Computed properties of Y2Si2O7 (P43212)

This crystal was modelled from Y2Ge2O7 (P43212) by replacing Ge by Si.

Method
HSE06: hybrid DFT (our DFT code), gave the structure
r2SCAN: meta-GGA DFT (our DFT code), relaxed for itself
SevenNet-0+D3(BJ): machine-learned potential, relaxed for itself
LAK: meta-GGA DFT (VASP), at the HSE06 geometry

Computing times, on virtual CPUs of a shared AMD EPYC server
Method | k-points | One run
HSE06 (our DFT code) | 2×2×1 | 46 s on 2 CPUs
r2SCAN (our DFT code) | 3×3×2 | 1.7 min on 2 CPUs
LAK (VASP) | 3×3×2 | not given
TM (VASP) | 3×3×2 | not given
DD-RSH-CAM (our DFT code) | 2×2×1 | 70 s on 2 CPUs
SevenNet-0+D3(BJ) | n/a | under 1 s on 1 CPU
One run is the wall time to compute the 44-atom cell from scratch, at fixed geometry with those k-points, plus any analysis of its bands, orbitals and charges, which differs between methods. One run of DD-RSH-CAM (our DFT code) leaves out the run for its permittivity. Semilocal runs correct the energies, forces and stresses of HSE06 (our DFT code) for a coarse k-mesh, and a single run's time leaves them out.

The HSE06 k-mesh is coarse, which can put its gap about 0.1 eV off.

Properties
Property | HSE06 | r2SCAN | SevenNet-0+D3(BJ) | LAK
Band gap (eV) | 6.97 | 5.81 | n/a | 5.98
Formation energy (eV/atom) | −3.374 | −3.507 | −3.327 | n/a
Volume per atom (Å³) | 12.15 | 12.17 | 12.30 | n/a
Bulk modulus (GPa) | 156 | 158 | 149 | n/a
Harmonic-mean electron mass (m_e) | n/a | 1.265 | n/a | n/a
Harmonic-mean hole mass (m_e) | n/a | 3.36 | n/a | n/a

In HSE06 the gap is indirect. PBEsol in our DFT code disagrees on the harmonic-mean electron mass, giving 0.813 m_e. TM in the program VASP disagrees on the harmonic-mean electron mass, giving 0.828 m_e.

Experiment
A sample of this composition has been made, with a cell that fits C2/m (quoted by Bodenschatz et al., 2024).

Stability
At 0 K, PBEsol in our DFT code finds no imaginary vibration at the zone centre.

Structure
The crystal is tetragonal, P43212 (No. 96), with a = 6.643 Å, c = 12.110 Å. Its sites are O 8b (0.200, 0.362, 0.3000), 8b (0.334, 0.053, 0.0755), 4a (0.683, 0.683, 0), 8b (0.475, 0.431, 0.1231); Si 8b (0.403, 0.346, 0.3735); Y 8b (0.150, 0.378, 0.1171). Y has 7 O at 2.19 to 2.53 Å; Si has 4 O at 1.62 to 1.66 Å.